Relaxed structures: TiBr3

Biaxial strain was applied to TiBr3 in the (0001) plane. Positive strain is tensile. The atoms and the rest of the lattice relaxed, so that the only stress is the imposed one.

TiBr3 (P63/mcm), spin-polarized, relaxed in LDA (SIESTA):
{"group": "P6_3/mcm", "cell": {"a": 6.248, "c": 5.765}, "sites": [["Br", "6g", 0, 0.3311, 0.25], ["Ti", "2b", 0, 0, 0]]}

TiBr3 (P63/mcm), +1.2% biaxial strain in the (0001) plane, spin-polarized, relaxed in PBE+D3(BJ) (VASP):
{"group": "P6_3/mcm", "cell": {"a": 6.632, "c": 5.884}, "sites": [["Br", "6g", 0, 0.3161, 0.25], ["Ti", "2b", 0, 0, 0]]}

TiBr3 (P63/mcm), +1.2% biaxial strain in the (0001) plane, spin-polarized, relaxed in LDA (SIESTA):
{"group": "P6_3/mcm", "cell": {"a": 6.324, "c": 5.749}, "sites": [["Br", "6g", 0, 0.328, 0.25], ["Ti", "2b", 0, 0, 0]]}

TiBr3 (P63/mcm), +2.4% biaxial strain in the (0001) plane, spin-polarized, relaxed in PBE+D3(BJ) (VASP):
{"group": "P6_3/mcm", "cell": {"a": 6.71, "c": 5.877}, "sites": [["Br", "6g", 0, 0.3129, 0.25], ["Ti", "2b", 0, 0, 0]]}

TiBr3 (P63/mcm), +2.4% biaxial strain in the (0001) plane, spin-polarized, relaxed in LDA (SIESTA):
{"group": "P6_3/mcm", "cell": {"a": 6.399, "c": 5.732}, "sites": [["Br", "6g", 0, 0.3249, 0.25], ["Ti", "2b", 0, 0, 0]]}

TiBr3 (P63/mcm), +3.6% biaxial strain in the (0001) plane, spin-polarized, relaxed in PBE+D3(BJ) (VASP):
{"group": "P6_3/mcm", "cell": {"a": 6.789, "c": 5.87}, "sites": [["Br", "6g", 0, 0.3097, 0.25], ["Ti", "2b", 0, 0, 0]]}

TiBr3 (P63/mcm), +3.6% biaxial strain in the (0001) plane, spin-polarized, relaxed in LDA (SIESTA):
{"group": "P6_3/mcm", "cell": {"a": 6.474, "c": 5.716}, "sites": [["Br", "6g", 0, 0.3218, 0.25], ["Ti", "2b", 0, 0, 0]]}

TiBr3 (P63/mcm), +3.6% biaxial strain in the (0001) plane, other dimensions held, spin-polarized, relaxed in PBE+D3(BJ) (VASP):
{"group": "P6_3/mcm", "cell": {"a": 6.789, "c": 5.894}, "sites": [["Br", "6g", 0, 0.3093, 0.25], ["Ti", "2b", 0, 0, 0]]}

TiBr3 (P63/mcm), +3.6% biaxial strain in the (0001) plane, other dimensions held, spin-polarized, relaxed in LDA (SIESTA):
{"group": "P6_3/mcm", "cell": {"a": 6.474, "c": 5.761}, "sites": [["Br", "6g", 0, 0.321, 0.25], ["Ti", "2b", 0, 0, 0]]}
